Relaxed structures: CF3I

Hydrostatic pressure was applied to CF3I. The atoms and the lattice relaxed at each pressure.

CF3I (Cmce), relaxed in r2SCAN+D3(BJ) (our DFT code):
{"group": "Cmce", "cell": {"a": 7.137, "b": 5.818, "c": 19.714}, "sites": [["C", "8f", 0, 0.1369, 0.5952], ["F", "8f", 0, 0.0837, 0.3872], ["F", "16g", 0.1511, 0.1779, 0.5577], ["I", "8f", 0, 0.145, 0.1845]]}

CF3I (Cmce), relaxed in rVV10 (our DFT code) (doubtful: this method may have relaxed the cell to another structure than the given one):
{"group": "Cmce", "cell": {"a": 7.116, "b": 5.626, "c": 19.784}, "sites": [["C", "8f", 0, 0.1807, 0.5961], ["F", "8f", 0, 0.0527, 0.3872], ["F", "16g", 0.1538, 0.2255, 0.5583], ["I", "8f", 0, 0.0964, 0.1875]]}

CF3I (Cmce), relaxed in r2SCAN+rVV10 (our DFT code):
{"group": "Cmce", "cell": {"a": 6.973, "b": 5.738, "c": 19.563}, "sites": [["C", "8f", 0, 0.1329, 0.5947], ["F", "8f", 0, 0.091, 0.3876], ["F", "16g", 0.1546, 0.1747, 0.557], ["I", "8f", 0, 0.1465, 0.1848]]}

CF3I (Cmce), relaxed in LDA (CP2K):
{"group": "Cmce", "cell": {"a": 6.781, "b": 5.553, "c": 19.114}, "sites": [["C", "8f", 0, 0.127, 0.596], ["F", "8f", 0, 0.1043, 0.3853], ["F", "16g", 0.1594, 0.1697, 0.5573], ["I", "8f", 0, 0.1419, 0.1881]]}

CF3I (Cmce), at 0.5 GPa, relaxed in r2SCAN+D3(BJ) (our DFT code):
{"group": "Cmce", "cell": {"a": 6.937, "b": 5.699, "c": 19.482}, "sites": [["C", "8f", 0, 0.1337, 0.5948], ["F", "8f", 0, 0.0917, 0.3876], ["F", "16g", 0.1553, 0.1758, 0.5569], ["I", "8f", 0, 0.1445, 0.1851]]}

CF3I (Cmce), at 0.5 GPa, relaxed in rVV10 (our DFT code) (doubtful: the cells may differ in a second way, such as a distortion that only some of them made, so their differences needn't come from the stated change):
{"group": "Cmce", "cell": {"a": 6.912, "b": 5.605, "c": 19.46}, "sites": [["C", "8f", 0, 0.1321, 0.5955], ["F", "8f", 0, 0.1016, 0.3869], ["F", "16g", 0.1583, 0.1757, 0.5569], ["I", "8f", 0, 0.1408, 0.1876]]}

CF3I (Cmce), at 0.5 GPa, relaxed in r2SCAN+rVV10 (our DFT code):
{"group": "Cmce", "cell": {"a": 6.818, "b": 5.655, "c": 19.335}, "sites": [["C", "8f", 0, 0.1309, 0.5948], ["F", "8f", 0, 0.096, 0.387], ["F", "16g", 0.1581, 0.1726, 0.5566], ["I", "8f", 0, 0.1437, 0.1855]]}

CF3I (Cmce), at 0.5 GPa, relaxed in LDA (CP2K):
{"group": "Cmce", "cell": {"a": 6.646, "b": 5.505, "c": 18.973}, "sites": [["C", "8f", 0, 0.1207, 0.5959], ["F", "8f", 0, 0.1123, 0.3851], ["F", "16g", 0.1626, 0.1633, 0.5569], ["I", "8f", 0, 0.1452, 0.1884]]}

CF3I (Cmce), at 1 GPa, relaxed in r2SCAN+D3(BJ) (our DFT code):
{"group": "Cmce", "cell": {"a": 6.799, "b": 5.634, "c": 19.292}, "sites": [["C", "8f", 0, 0.1305, 0.5949], ["F", "8f", 0, 0.0973, 0.387], ["F", "16g", 0.1584, 0.1724, 0.5566], ["I", "8f", 0, 0.1439, 0.1857]]}

CF3I (Cmce), at 1 GPa, relaxed in rVV10 (our DFT code) (doubtful: the cells may differ in a second way, such as a distortion that only some of them made, so their differences needn't come from the stated change):
{"group": "Cmce", "cell": {"a": 6.788, "b": 5.568, "c": 19.292}, "sites": [["C", "8f", 0, 0.1304, 0.5956], ["F", "8f", 0, 0.1044, 0.3861], ["F", "16g", 0.1611, 0.173, 0.5566], ["I", "8f", 0, 0.1389, 0.1879]]}

CF3I (Cmce), at 1 GPa, relaxed in r2SCAN+rVV10 (our DFT code):
{"group": "Cmce", "cell": {"a": 6.705, "b": 5.597, "c": 19.179}, "sites": [["C", "8f", 0, 0.1287, 0.5949], ["F", "8f", 0, 0.1004, 0.3867], ["F", "16g", 0.1607, 0.1705, 0.5563], ["I", "8f", 0, 0.143, 0.186]]}

CF3I (Cmce), at 1 GPa, relaxed in LDA (CP2K):
{"group": "Cmce", "cell": {"a": 6.55, "b": 5.454, "c": 18.847}, "sites": [["C", "8f", 0, 0.1229, 0.5956], ["F", "8f", 0, 0.1123, 0.3852], ["F", "16g", 0.1649, 0.1657, 0.5563], ["I", "8f", 0, 0.1408, 0.1886]]}

CF3I (Cmce), at 1.5 GPa, relaxed in r2SCAN+D3(BJ) (our DFT code):
{"group": "Cmce", "cell": {"a": 6.695, "b": 5.583, "c": 19.14}, "sites": [["C", "8f", 0, 0.1286, 0.595], ["F", "8f", 0, 0.101, 0.3866], ["F", "16g", 0.1608, 0.1704, 0.5563], ["I", "8f", 0, 0.1429, 0.1862]]}

CF3I (Cmce), at 1.5 GPa, relaxed in rVV10 (our DFT code) (doubtful: the cells may differ in a second way, such as a distortion that only some of them made, so their differences needn't come from the stated change):
{"group": "Cmce", "cell": {"a": 6.695, "b": 5.532, "c": 19.165}, "sites": [["C", "8f", 0, 0.1285, 0.5957], ["F", "8f", 0, 0.1076, 0.3857], ["F", "16g", 0.1633, 0.1707, 0.5563], ["I", "8f", 0, 0.1382, 0.1882]]}

CF3I (Cmce), at 1.5 GPa, relaxed in r2SCAN+rVV10 (our DFT code):
{"group": "Cmce", "cell": {"a": 6.609, "b": 5.554, "c": 19.048}, "sites": [["C", "8f", 0, 0.1261, 0.595], ["F", "8f", 0, 0.1045, 0.3863], ["F", "16g", 0.1629, 0.1678, 0.5561], ["I", "8f", 0, 0.1431, 0.1865]]}

CF3I (Cmce), at 1.5 GPa, relaxed in LDA (CP2K):
{"group": "Cmce", "cell": {"a": 6.474, "b": 5.43, "c": 18.722}, "sites": [["C", "8f", 0, 0.1247, 0.5956], ["F", "8f", 0, 0.1109, 0.3846], ["F", "16g", 0.1667, 0.1667, 0.5559], ["I", "8f", 0, 0.1363, 0.1887]]}
